Relaxed structures from a DFT study of Ti on Ge's site in GeSe (Pnma)

They can include metastable forms and reference structures, such as a clean host or a free molecule. Learned potentials proposed many of the starting structures, and made any amorphous part.

A periodic cell (Ge23Se24Ti, net moment 2 μB), relaxed in r2SCAN+rVV10:
48
Lattice="0 -3.7969 -9.0978 0 -11.3908 0 -10.9665 0 -4.5489" pbc="T T T"
Ge -9.646 -10.397 -13.089
Ge -9.705 -6.621 -13.053
Ti -10.212 -14.219 -12.941
Se -9.385 -12.253 -11.423
Se -9.271 -8.515 -11.42
Se -9.405 -4.78 -11.372
Ge -6.909 -12.296 -10.909
Ge -6.9 -4.685 -10.914
Ge -6.783 -8.483 -10.846
Ge -1.273 -8.566 -9.562
Se -7.092 -10.401 -9.18
Se -7.045 -6.581 -9.157
Se -7.149 -2.801 -9.218
Se -3.713 -12.406 -9.013
Se -3.76 -8.587 -9.014
Se -3.646 -4.783 -9.042
Ge -9.571 -10.397 -8.686
Ge -9.536 -6.607 -8.682
Ge -9.61 -2.829 -8.636
Ge -4.079 -6.683 -7.35
Ge -4.011 -2.921 -7.352
Ge -4.111 -10.502 -7.334
Se -9.305 -12.305 -6.991
Se -9.318 -8.516 -6.958
Se -9.277 -4.725 -6.964
Se -1.641 -10.45 -6.721
Se -1.621 -6.686 -6.719
Se -1.51 -2.868 -6.734
Ge -6.844 -4.674 -6.27
Ge -6.904 -12.227 -6.193
Ge -6.905 -8.568 -6.188
Ge -1.259 -12.316 -5.044
Ge -1.363 -8.571 -5.001
Ge -1.186 -4.816 -5.039
Se -3.782 -12.431 -4.558
Se -7.625 -10.421 -4.594
Se -7.184 -6.581 -4.596
Se -7.239 -2.8 -4.589
Se -3.868 -8.568 -4.532
Se -3.699 -4.78 -4.465
Ge -4.22 -10.517 -2.891
Ge -4.142 -6.689 -2.811
Ge -4.061 -2.889 -2.801
Se -1.729 -10.458 -2.331
Se -1.564 -2.842 -2.158
Se -1.646 -6.697 -2.148
Ge -1.292 -8.656 -0.595
Ge -1.226 -0.868 -0.61

A periodic cell (Ge23Se24Ti, charge -2, net moment 2 μB), relaxed in r2SCAN+rVV10 with forces of up to 0.21 eV/Å left:
48
Lattice="0 -3.7969 -9.0978 0 -11.3908 0 -10.9665 0 -4.5489" pbc="T T T"
Ge -9.789 -10.392 -13.054
Ge -9.876 -6.615 -13.035
Ti -10.291 -14.214 -12.672
Se -9.271 -8.514 -11.399
Se -9.41 -12.193 -11.323
Se -9.405 -4.847 -11.289
Ge -6.888 -12.283 -10.972
Ge -6.876 -4.707 -11.011
Ge -6.755 -8.488 -10.889
Ge -1.035 -4.223 -9.507
Se -7.042 -2.818 -9.284
Se -7.011 -10.406 -9.198
Se -6.993 -6.583 -9.197
Se -3.681 -8.585 -9.058
Se -3.477 -12.443 -9.006
Se -3.445 -4.691 -8.997
Ge -9.514 -10.389 -8.757
Ge -9.496 -6.625 -8.779
Ge -9.512 -2.817 -8.752
Ge -3.961 -10.519 -7.389
Ge -3.919 -6.657 -7.381
Ge -3.951 -2.873 -7.292
Se -9.287 -12.33 -7.086
Se -9.294 -4.724 -7.058
Se -9.295 -8.51 -7.022
Se -1.568 -10.45 -6.666
Se -1.57 -6.651 -6.605
Se -1.527 -2.908 -6.487
Ge -6.896 -4.688 -6.277
Ge -6.954 -12.228 -6.173
Ge -6.955 -8.597 -6.168
Ge -1.351 -12.332 -4.912
Ge -1.406 -8.548 -4.931
Se -3.875 -12.366 -4.563
Se -3.934 -8.607 -4.567
Se -7.295 -6.596 -4.618
Se -3.971 -4.807 -4.604
Ge -1.431 -4.814 -4.562
Se -7.359 -2.814 -4.614
Se -7.768 -10.434 -4.548
Ge -4.212 -6.702 -2.872
Ge -4.136 -2.916 -2.865
Ge -4.141 -10.492 -2.824
Se -1.631 -10.445 -2.448
Se -1.748 -6.693 -2.37
Se -1.687 -2.901 -2.393
Ge -1.289 -4.789 -0.78
Ge -1.042 -9.011 -0.439

A periodic cell (Ge23Se24Ti, charge -3, net moment 1 μB), relaxed in r2SCAN+rVV10 with forces of up to 0.15 eV/Å left:
48
Lattice="0 -3.7969 -9.0978 0 -11.3908 0 -10.9665 0 -4.5489" pbc="T T T"
Ge -9.826 -10.41 -13.043
Ge -9.981 -6.582 -13.014
Ti -10.28 -14.229 -12.642
Se -9.267 -8.512 -11.402
Se -9.41 -12.204 -11.337
Se -9.387 -4.842 -11.294
Ge -6.842 -12.292 -11.004
Ge -6.809 -4.717 -11.026
Ge -6.745 -8.49 -10.911
Ge -1.003 -4.229 -9.499
Ge -0.995 -12.806 -9.434
Se -7 -2.819 -9.305
Se -6.988 -10.416 -9.219
Se -6.978 -6.585 -9.206
Se -3.684 -8.586 -9.048
Se -3.408 -4.68 -8.988
Se -3.415 -12.436 -8.938
Ge -9.504 -10.393 -8.808
Ge -9.495 -6.609 -8.839
Ge -9.484 -2.81 -8.793
Ge -3.897 -6.639 -7.37
Ge -3.927 -10.515 -7.328
Ge -3.912 -2.882 -7.224
Se -9.296 -12.325 -7.12
Se -9.304 -8.512 -7.069
Se -9.312 -4.719 -7.095
Se -1.539 -10.44 -6.617
Se -1.553 -6.651 -6.601
Se -1.481 -2.919 -6.483
Ge -6.925 -4.688 -6.291
Ge -6.968 -12.231 -6.184
Ge -6.981 -8.611 -6.187
Ge -1.361 -12.333 -4.857
Ge -1.41 -8.544 -4.866
Se -3.892 -12.372 -4.591
Se -3.938 -8.602 -4.589
Se -7.332 -6.605 -4.638
Se -3.991 -4.798 -4.626
Ge -1.454 -4.794 -4.571
Se -7.433 -2.815 -4.641
Se -7.793 -10.448 -4.55
Ge -4.225 -6.716 -2.88
Ge -4.173 -2.902 -2.869
Ge -4.148 -10.5 -2.772
Se -1.657 -10.429 -2.465
Se -1.776 -6.715 -2.353
Se -1.72 -2.887 -2.405
Ge -1.323 -4.79 -0.802

A periodic cell (Ge23Se24Ti, charge -1, net moment 1 μB), relaxed in r2SCAN+rVV10:
48
Lattice="0 -3.7969 -9.0978 0 -11.3908 0 -10.9665 0 -4.5489" pbc="T T T"
Ge -9.759 -10.378 -13.082
Ge -9.79 -6.631 -13.041
Ti -10.31 -14.207 -12.661
Se -9.452 -12.211 -11.361
Se -9.283 -8.514 -11.404
Se -9.408 -4.814 -11.324
Ge -6.89 -4.672 -10.977
Ge -6.925 -12.282 -10.946
Ge -6.771 -8.479 -10.883
Se -7.097 -2.798 -9.254
Se -7.059 -10.403 -9.201
Se -7.024 -6.569 -9.199
Se -3.499 -12.454 -9.065
Se -3.689 -8.585 -9.061
Se -3.502 -4.705 -9.006
Ge -9.539 -10.384 -8.685
Ge -9.508 -6.605 -8.735
Ge -9.561 -2.818 -8.687
Ge -4.005 -10.53 -7.427
Ge -3.974 -6.67 -7.377
Ge -4.007 -2.862 -7.352
Se -9.314 -12.328 -7.017
Se -9.304 -8.486 -6.987
Se -9.287 -4.716 -7.005
Se -1.604 -10.455 -6.708
Se -1.6 -6.642 -6.611
Se -1.555 -2.942 -6.549
Ge -6.866 -4.683 -6.259
Ge -6.955 -12.191 -6.153
Ge -6.947 -8.604 -6.154
Ge -1.342 -12.337 -4.984
Ge -1.414 -8.557 -4.982
Se -3.858 -12.391 -4.56
Se -7.272 -6.598 -4.608
Ge -1.421 -4.853 -4.588
Se -3.947 -4.791 -4.556
Se -7.303 -2.794 -4.597
Se -7.776 -10.421 -4.52
Se -3.929 -8.604 -4.536
Ge -4.147 -10.515 -2.855
Ge -4.167 -6.695 -2.832
Ge -4.108 -2.906 -2.825
Se -1.604 -10.47 -2.44
Se -1.689 -6.692 -2.36
Se -1.643 -2.875 -2.345
Ge -1.27 -4.782 -0.749
Ge -1.072 -9.027 -0.483
Ge -1.092 -0.49 -0.464

A periodic cell (Ge23Se24Ti, charge -1, net moment 3 μB), relaxed in r2SCAN+rVV10 with forces of up to 0.14 eV/Å left:
48
Lattice="0 -3.7969 -9.0978 0 -11.3908 0 -10.9665 0 -4.5489" pbc="T T T"
Ge -9.68 -10.417 -13.084
Ge -9.734 -6.624 -13.057
Ti -10.359 -14.23 -12.828
Se -9.425 -12.244 -11.385
Se -9.276 -8.529 -11.425
Se -9.41 -4.817 -11.349
Ge -6.923 -12.312 -10.985
Ge -6.89 -4.716 -10.999
Ge -6.776 -8.502 -10.879
Se -7.085 -2.83 -9.291
Se -7.059 -10.426 -9.216
Se -7.014 -6.598 -9.197
Se -3.626 -12.402 -8.969
Se -3.7 -8.561 -9.012
Se -3.564 -4.74 -9.017
Ge -9.544 -10.419 -8.736
Ge -9.51 -6.621 -8.749
Ge -9.537 -2.86 -8.735
Ge -4.027 -6.657 -7.35
Ge -4.066 -10.475 -7.333
Ge -3.996 -2.903 -7.317
Se -9.281 -12.357 -7.078
Se -9.313 -8.518 -7.014
Se -9.259 -4.742 -7.024
Se -1.628 -10.436 -6.671
Se -1.608 -6.647 -6.651
Se -1.52 -2.871 -6.631
Ge -6.851 -4.701 -6.287
Ge -6.927 -12.222 -6.195
Ge -6.953 -8.616 -6.191
Ge -1.322 -12.303 -4.965
Ge -1.391 -8.551 -4.938
Ge -1.281 -4.804 -4.895
Se -7.753 -10.449 -4.591
Se -7.222 -6.609 -4.614
Se -7.272 -2.82 -4.62
Se -3.836 -12.405 -4.541
Se -3.905 -8.54 -4.535
Se -3.789 -4.766 -4.438
Ge -4.246 -10.483 -2.87
Ge -4.129 -6.686 -2.774
Ge -4.042 -2.86 -2.75
Se -1.748 -10.43 -2.37
Se -1.63 -6.701 -2.183
Se -1.546 -2.807 -2.181
Ge -1.205 -8.744 -0.552
Ge -1.143 -0.729 -0.575
Ge -1.221 -4.756 -0.548

A periodic cell (Ge23Se24Ti, charge +1, net moment 1 μB), relaxed in r2SCAN+rVV10:
48
Lattice="0 -3.7969 -9.0978 0 -11.3908 0 -10.9665 0 -4.5489" pbc="T T T"
Ge -9.664 -6.651 -13.093
Ti -10.086 -14.156 -13.041
Se -9.411 -12.25 -11.51
Se -9.449 -4.71 -11.459
Se -9.268 -8.492 -11.398
Ge -6.925 -12.288 -10.874
Ge -6.777 -8.457 -10.817
Ge -6.948 -4.643 -10.837
Ge -1.291 -8.59 -9.537
Se -7.15 -10.39 -9.165
Se -7.213 -2.753 -9.157
Se -7.092 -6.559 -9.119
Se -3.674 -4.803 -9.056
Se -3.723 -12.448 -9.031
Se -3.792 -8.598 -9.043
Ge -9.604 -10.382 -8.578
Ge -9.579 -6.576 -8.582
Ge -9.666 -2.796 -8.527
Ge -4.135 -10.516 -7.378
Ge -4.113 -6.713 -7.366
Ge -4.018 -2.954 -7.374
Se -9.326 -12.267 -6.861
Se -9.265 -4.7 -6.885
Se -1.654 -10.468 -6.783
Se -9.35 -8.508 -6.843
Se -1.634 -6.714 -6.784
Se -1.471 -2.871 -6.825
Ge -6.874 -12.218 -6.175
Ge -6.875 -8.529 -6.177
Ge -6.797 -4.657 -6.241
Ge -1.259 -12.331 -5.114
Ge -1.368 -8.594 -5.065
Ge -1.129 -4.836 -5.146
Se -3.771 -12.461 -4.594
Se -7.135 -6.572 -4.576
Se -7.192 -2.775 -4.553
Se -7.541 -10.399 -4.543
Se -3.865 -8.594 -4.541
Se -3.625 -4.815 -4.455
Ge -9.617 -6.524 -4.03
Ge -4.213 -10.557 -2.927
Ge -4.124 -6.712 -2.822
Ge -4.063 -2.914 -2.832
Se -1.729 -10.503 -2.353
Se -1.615 -6.727 -2.138
Se -1.565 -2.872 -2.142
Ge -1.323 -8.704 -0.632
Ge -1.268 -0.888 -0.619

A periodic cell (Ge23Se24Ti, charge +2), relaxed in r2SCAN+rVV10 with forces of up to 0.15 eV/Å left:
48
Lattice="0 -3.7969 -9.0978 0 -11.3908 0 -10.9665 0 -4.5489" pbc="T T T"
Se -9.384 -12.451 -11.877
Se -9.367 -4.567 -11.833
Se -9.295 -8.504 -11.529
Ge -7.043 -12.332 -10.81
Ge -6.893 -8.513 -10.767
Ge -6.989 -4.615 -10.733
Ge -1.414 -12.416 -9.486
Ge -1.356 -8.636 -9.497
Ge -1.459 -4.841 -9.44
Se -3.902 -12.429 -9.057
Se -7.402 -10.429 -9.131
Se -7.275 -6.579 -9.11
Se -7.581 -2.757 -9.113
Se -3.851 -8.643 -9.034
Se -3.946 -4.852 -9.016
Ge -9.74 -6.571 -8.494
Ge -9.814 -10.419 -8.371
Ge -10.122 -2.933 -8.354
Ge -4.23 -2.929 -7.357
Ge -4.128 -10.537 -7.347
Ge -4.142 -6.775 -7.33
Se -1.633 -10.515 -6.803
Se -1.633 -6.709 -6.759
Se -9.333 -4.762 -6.787
Se -1.734 -2.896 -6.795
Se -9.308 -8.603 -6.61
Se -9.371 -12.186 -6.52
Ge -6.813 -12.375 -6.346
Ge -6.711 -8.399 -6.304
Ge -6.748 -4.658 -6.344
Ge -1.281 -4.766 -5.155
Ge -1.295 -12.393 -5.135
Ge -1.24 -8.634 -5.102
Ti -9.174 -10.399 -4.597
Se -6.796 -10.41 -4.65
Se -7.003 -6.551 -4.615
Se -7.043 -2.82 -4.604
Se -3.715 -12.422 -4.452
Se -3.67 -4.851 -4.452
Se -3.675 -8.647 -4.431
Ge -9.526 -6.528 -4.211
Ge -9.548 -2.864 -4.176
Ge -4.038 -6.763 -2.758
Ge -4.082 -2.957 -2.818
Ge -4.044 -10.544 -2.75
Se -1.63 -10.549 -2.073
Se -1.596 -6.725 -2.106
Se -1.639 -2.926 -2.081

A periodic cell (Ge23Se24Ti, charge +2), relaxed in r2SCAN+rVV10 with forces of up to 0.12 eV/Å left:
48
Lattice="0 -3.7969 -9.0978 0 -11.3908 0 -10.9665 0 -4.5489" pbc="T T T"
Se -9.426 -12.393 -11.776
Se -9.436 -4.572 -11.685
Se -9.29 -8.491 -11.487
Ge -6.998 -12.309 -10.868
Ge -6.835 -8.461 -10.824
Ge -6.989 -4.596 -10.769
Ge -1.346 -4.707 -9.61
Ge -1.328 -8.606 -9.494
Se -7.255 -10.402 -9.192
Se -7.16 -6.542 -9.124
Se -7.413 -2.711 -9.12
Se -3.735 -12.432 -9.009
Se -3.81 -8.619 -9.019
Se -3.772 -4.806 -9.032
Ge -9.672 -10.376 -8.485
Ge -9.639 -6.564 -8.515
Ge -9.91 -2.785 -8.336
Ge -4.106 -10.533 -7.342
Ge -4.108 -6.72 -7.342
Ge -4.133 -2.935 -7.337
Se -1.624 -10.482 -6.789
Se -1.62 -6.677 -6.778
Se -9.271 -4.71 -6.815
Se -1.649 -2.869 -6.755
Se -9.315 -8.545 -6.737
Se -9.332 -12.145 -6.649
Ge -6.736 -4.633 -6.264
Ge -6.801 -12.257 -6.238
Ge -6.765 -8.437 -6.246
Ge -1.294 -12.351 -5.106
Ge -1.299 -8.587 -5.096
Ge -1.226 -4.776 -5.121
Se -7.191 -10.37 -4.576
Se -7.063 -6.553 -4.587
Se -7.108 -2.76 -4.56
Se -3.772 -12.415 -4.504
Se -3.784 -8.591 -4.511
Se -3.665 -4.809 -4.412
Ti -9.65 -10.398 -4.35
Ge -9.578 -6.487 -4.178
Ge -9.609 -2.86 -4.11
Ge -4.182 -10.501 -2.851
Ge -4.074 -6.738 -2.772
Ge -4.08 -2.895 -2.792
Se -1.703 -10.497 -2.261
Se -1.582 -6.72 -2.108
Se -1.594 -2.873 -2.092
Ge -1.308 -8.685 -0.547

A periodic cell (Ge23Se24Ti, charge +1, net moment 1 μB), relaxed in r2SCAN+rVV10:
48
Lattice="0 -3.7969 -9.0978 0 -11.3908 0 -10.9665 0 -4.5489" pbc="T T T"
Se -9.38 -12.408 -11.707
Se -9.394 -4.626 -11.671
Se -9.288 -8.51 -11.444
Ge -6.968 -12.324 -10.852
Ge -6.835 -8.5 -10.798
Ge -6.962 -4.655 -10.79
Ge -1.355 -12.447 -9.594
Ge -1.398 -4.805 -9.56
Ge -1.339 -8.616 -9.532
Se -7.245 -10.432 -9.153
Se -7.178 -6.58 -9.115
Se -7.368 -2.761 -9.113
Se -3.801 -12.446 -9.011
Se -3.833 -8.637 -9.009
Se -3.853 -4.841 -9.015
Ge -9.682 -10.426 -8.516
Ge -9.65 -6.596 -8.547
Ge -9.822 -2.838 -8.407
Ge -4.131 -10.55 -7.336
Ge -4.14 -6.758 -7.327
Ge -4.161 -2.952 -7.322
Se -1.655 -10.505 -6.763
Se -9.311 -4.756 -6.847
Se -9.326 -12.183 -6.684
Se -9.33 -8.622 -6.737
Se -1.654 -6.705 -6.745
Se -1.684 -2.91 -6.745
Ge -6.795 -12.34 -6.287
Ge -6.772 -8.446 -6.286
Ge -6.783 -4.681 -6.287
Ge -1.318 -12.391 -5.09
Ge -1.318 -8.611 -5.069
Ge -1.279 -4.796 -5.094
Se -7.004 -10.409 -4.626
Se -7.093 -6.585 -4.606
Se -7.138 -2.822 -4.591
Se -3.794 -12.428 -4.484
Ti -9.437 -10.387 -4.485
Se -3.789 -8.629 -4.474
Se -3.729 -4.84 -4.442
Ge -9.598 -6.573 -4.079
Ge -9.641 -2.856 -4.058
Ge -4.157 -10.537 -2.801
Ge -4.115 -6.749 -2.777
Ge -4.125 -2.934 -2.803
Se -1.695 -10.534 -2.189
Se -1.634 -6.733 -2.124
Se -1.655 -2.912 -2.126

A periodic cell (Ge47Se48Ti, net moment 2 μB), relaxed in r2SCAN+rVV10:
96
Lattice="-10.9665 0 9.0978 10.9665 0 9.0978 0 11.3908 9.0978" pbc="T T T"
Se -1.545 0.939 2.34
Ge -1.344 2.895 4.04
Se 3.803 0.963 4.443
Ge 1.319 0.959 5.044
Ge 1.315 4.774 5.054
Ge -4.169 0.927 6.27
Se 1.577 2.857 6.75
Se 1.577 6.669 6.769
Se -1.67 0.934 6.859
Se -1.665 4.745 6.865
Ge 4.072 2.874 7.304
Ge -1.429 2.834 8.563
Ge -1.385 6.64 8.576
Se 3.852 0.963 9.014
Se 3.828 4.759 9.022
Se -7.592 0.962 9.098
Se -3.943 2.822 9.121
Se 7.183 2.805 9.127
Se -3.896 6.641 9.112
Ge 1.35 0.96 9.586
Ge 1.327 4.74 9.602
Ge 1.279 8.53 9.665
Ti -10.235 0.955 9.817
Ge -4.188 0.924 10.833
Ge 6.893 0.929 10.819
Ge -4.194 4.732 10.818
Ge 6.809 4.717 10.813
Ge -4.151 8.53 10.818
Se 1.595 2.845 11.301
Se 1.584 6.603 11.328
Se -1.676 0.932 11.371
Se -9.485 2.925 11.363
Se -1.679 4.73 11.368
Se -1.655 8.511 11.402
Se 1.49 10.381 11.367
Ge -6.978 2.867 11.825
Ge 3.999 10.455 11.826
Ge 4.094 2.863 11.886
Ge 4.085 6.642 11.899
Ge -6.888 6.678 11.898
Ge -1.408 2.832 13.069
Ge -1.381 6.602 13.093
Ge -1.337 10.362 13.138
Se 3.834 0.959 13.582
Se -3.92 2.845 13.618
Se 3.819 4.736 13.605
Se -7.155 4.767 13.58
Se 3.817 8.549 13.579
Se -7.154 8.577 13.605
Se 7.102 2.828 13.662
Se -3.883 6.61 13.69
Se 7.081 6.641 13.693
Se -3.859 10.427 13.657
Ge 1.33 0.962 14.117
Ge 1.307 4.752 14.15
Ge 1.318 8.539 14.148
Ge -4.259 0.928 15.284
Ge -4.157 4.696 15.377
Ge 6.801 4.722 15.379
Ge -4.164 8.526 15.371
Ge 6.811 8.549 15.381
Se -1.735 0.934 15.811
Se 1.556 2.839 15.839
Se 1.579 10.452 15.849
Se 1.581 6.642 15.865
Se -1.622 4.688 15.965
Se -1.665 8.515 15.962
Se 9.345 8.569 15.967
Ge 4.073 6.625 16.435
Ge -6.898 6.694 16.437
Ge 4.075 10.45 16.401
Ge 4.024 2.772 16.545
Ge -6.948 10.545 16.548
Ge -1.329 2.736 17.557
Ge 9.63 10.523 17.558
Ge -1.389 6.619 17.671
Ge -1.427 10.424 17.663
Se 3.837 8.557 18.116
Se 3.784 4.748 18.167
Se -3.901 6.61 18.199
Se -7.187 8.565 18.167
Se -3.941 10.426 18.214
Se 7.175 10.446 18.226
Ge 1.336 8.57 18.694
Ge 1.284 4.779 18.752
Ge -4.198 8.511 19.907
Se 1.58 6.704 20.418
Se 1.594 10.462 20.397
Se -1.665 4.749 20.5
Se -1.685 8.527 20.461
Ge 4.09 10.452 20.982
Ge -1.385 6.655 22.187
Ge -1.407 10.422 22.163
Se -3.92 10.405 22.719
Ge 1.3 8.557 23.248
Se 1.552 10.472 24.941

A periodic cell (Ge47Se48Ti, net moment 2 μB), relaxed in r2SCAN+rVV10:
96
Lattice="-10.9665 0 9.0978 10.9665 0 9.0978 0 11.3908 9.0978" pbc="T T T"
Se -1.586 0.938 2.347
Ge -1.349 2.896 4.037
Se 3.797 0.948 4.447
Ge 1.317 0.948 5.048
Ge 1.323 4.772 5.056
Ge -4.166 0.938 6.263
Se 1.579 2.852 6.746
Se 1.582 6.662 6.767
Se -1.671 0.937 6.859
Se -1.666 4.75 6.865
Ge 4.071 2.863 7.301
Ge -1.425 2.836 8.56
Ge -1.384 6.645 8.577
Se 3.853 0.953 9.008
Se 3.834 4.747 9.016
Se -7.616 0.959 9.105
Se -3.938 2.833 9.119
Se 7.195 2.814 9.125
Se -3.896 6.652 9.111
Ge 1.352 0.956 9.587
Ge 1.335 4.737 9.6
Ge 1.297 8.524 9.658
Ti -10.296 0.99 9.869
Ge -4.185 0.935 10.827
Ge 6.865 0.946 10.817
Ge -4.193 4.746 10.812
Ge 6.814 4.723 10.81
Ge -4.151 8.541 10.822
Se 1.593 2.842 11.298
Se 1.591 6.604 11.319
Se -1.676 0.937 11.371
Se -9.488 2.922 11.361
Se -1.683 4.734 11.368
Se -1.657 8.509 11.405
Se 1.488 10.383 11.359
Ge -6.976 2.84 11.828
Ge 3.993 10.44 11.826
Ge 4.089 2.847 11.887
Ge 4.091 6.635 11.892
Ge -6.885 6.665 11.897
Ge -1.408 2.836 13.065
Ge -1.377 6.602 13.093
Ge -1.331 10.366 13.136
Se 3.829 0.951 13.589
Se -3.918 2.853 13.624
Se 3.831 4.735 13.589
Se -7.151 4.751 13.572
Se 3.817 8.537 13.577
Se -7.151 8.568 13.601
Se 7.105 2.841 13.663
Se -3.878 6.616 13.7
Se 7.087 6.65 13.698
Se -3.852 10.432 13.661
Ge 1.324 0.962 14.13
Ge 1.323 4.756 14.133
Ge 1.323 8.53 14.146
Ge -4.26 0.934 15.281
Ge -4.146 4.703 15.384
Ge 6.801 4.734 15.378
Ge -4.163 8.536 15.372
Ge 6.817 8.558 15.38
Se -1.737 0.93 15.81
Se 1.563 2.862 15.818
Se 1.58 10.441 15.846
Se 1.584 6.634 15.862
Se -1.614 4.684 15.978
Se -1.667 8.516 15.965
Se 9.346 8.578 15.98
Ge 4.07 6.615 16.435
Ge -6.896 6.68 16.432
Ge 4.074 10.437 16.399
Ge 4.016 2.766 16.543
Ge -6.956 10.542 16.552
Ge -1.315 2.711 17.559
Ge 9.617 10.545 17.571
Ge -1.39 6.62 17.674
Ge -1.426 10.428 17.66
Se 3.834 8.548 18.115
Se 3.783 4.741 18.167
Se -3.901 6.616 18.203
Se -7.173 8.552 18.162
Se -3.938 10.436 18.213
Se 7.17 10.454 18.231
Ge 1.284 4.784 18.737
Ge 1.335 8.565 18.694
Ge -4.197 8.521 19.905
Se 1.584 6.693 20.414
Se 1.594 10.457 20.394
Se -1.663 4.756 20.503
Se -1.684 8.53 20.462
Ge 4.087 10.45 20.986
Ge -1.382 6.664 22.188
Ge -1.41 10.426 22.161
Se -3.92 10.41 22.719
Ge 1.305 8.554 23.255
Se 1.547 10.462 24.947

A periodic cell (Ge47Se48Ti, charge -2, net moment 2 μB), relaxed in r2SCAN+rVV10:
96
Lattice="-10.9665 0 9.0978 10.9665 0 9.0978 0 11.3908 9.0978" pbc="T T T"
Se -1.535 0.944 2.54
Ge -1.338 2.933 4.157
Se 3.855 0.96 4.428
Ge 1.382 0.961 5.023
Ge 1.347 4.79 5.036
Ge -4.135 0.947 6.321
Se 1.634 2.869 6.724
Se 1.635 6.686 6.764
Se -1.628 0.943 6.878
Se -1.652 4.741 6.868
Ge 4.136 2.88 7.256
Ge -1.336 6.729 8.465
Ge -1.4 2.857 8.573
Se 3.928 0.956 8.962
Se 3.903 4.758 8.988
Se -7.675 0.954 9.126
Se 7.371 2.728 9.125
Se -3.898 2.854 9.138
Se -3.83 6.702 9.112
Ge 1.425 0.958 9.528
Ge 1.394 4.739 9.554
Ge 1.282 8.546 9.646
Ti -10.333 0.959 10.038
Ge -4.12 0.942 10.849
Ge 6.924 0.948 10.85
Ge 6.939 4.66 10.785
Ge -4.116 4.799 10.822
Ge -4.02 8.617 10.802
Se 1.659 2.836 11.245
Se 1.632 6.587 11.285
Se -1.622 0.932 11.365
Se -9.46 2.979 11.438
Se -1.623 4.768 11.382
Se 1.508 10.338 11.444
Se -1.579 8.557 11.454
Ge 4.157 2.844 11.846
Ge -6.947 2.873 11.805
Ge 4.024 10.441 11.806
Ge 4.129 6.635 11.857
Ge -6.848 6.68 11.855
Ge -1.368 2.853 13.071
Ge -1.374 6.61 13.171
Ge -1.33 10.352 13.263
Se 3.884 0.95 13.542
Se -3.873 2.863 13.592
Se 3.863 4.726 13.553
Se -7.122 4.784 13.553
Se 7.074 6.601 13.63
Se -3.893 6.673 13.625
Se 3.854 8.529 13.557
Se -7.11 8.578 13.558
Se 7.11 2.843 13.71
Se -3.852 10.447 13.703
Ge 1.373 0.953 14.093
Ge 1.348 4.751 14.106
Ge 1.354 8.521 14.123
Ge -4.124 0.938 15.277
Ge -4.039 4.753 15.353
Ge 6.813 4.754 15.385
Ge -4.153 8.527 15.372
Ge 6.931 8.521 15.355
Se -1.602 0.937 15.669
Se 1.612 2.858 15.779
Se -1.589 4.759 15.816
Se 9.377 8.512 15.83
Se 1.635 10.439 15.817
Se 1.637 6.621 15.85
Se -1.65 8.543 15.952
Ge 4.137 10.433 16.348
Ge 4.128 6.595 16.41
Ge -6.838 6.72 16.428
Ge 4.033 2.732 16.567
Ge -6.933 10.57 16.567
Ge -1.335 6.551 17.543
Ge -1.12 2.357 17.699
Ge -1.397 10.418 17.667
Ge 9.855 10.921 17.706
Se 3.91 8.551 18.074
Se 3.814 4.728 18.153
Se -3.832 6.575 18.191
Se -7.155 8.585 18.166
Se -3.898 10.43 18.224
Se 7.381 10.548 18.24
Ge 1.406 8.568 18.638
Ge 1.291 4.76 18.729
Ge -4.124 8.476 19.899
Se 1.659 10.465 20.334
Se 1.628 6.715 20.371
Se -1.588 4.732 20.541
Se -1.631 8.507 20.466
Ge 4.155 10.451 20.944
Ge -1.374 10.405 22.169
Ge -1.377 6.671 22.253
Se -3.878 10.409 22.689
Ge 1.34 8.553 23.218
Se 1.61 10.444 24.886
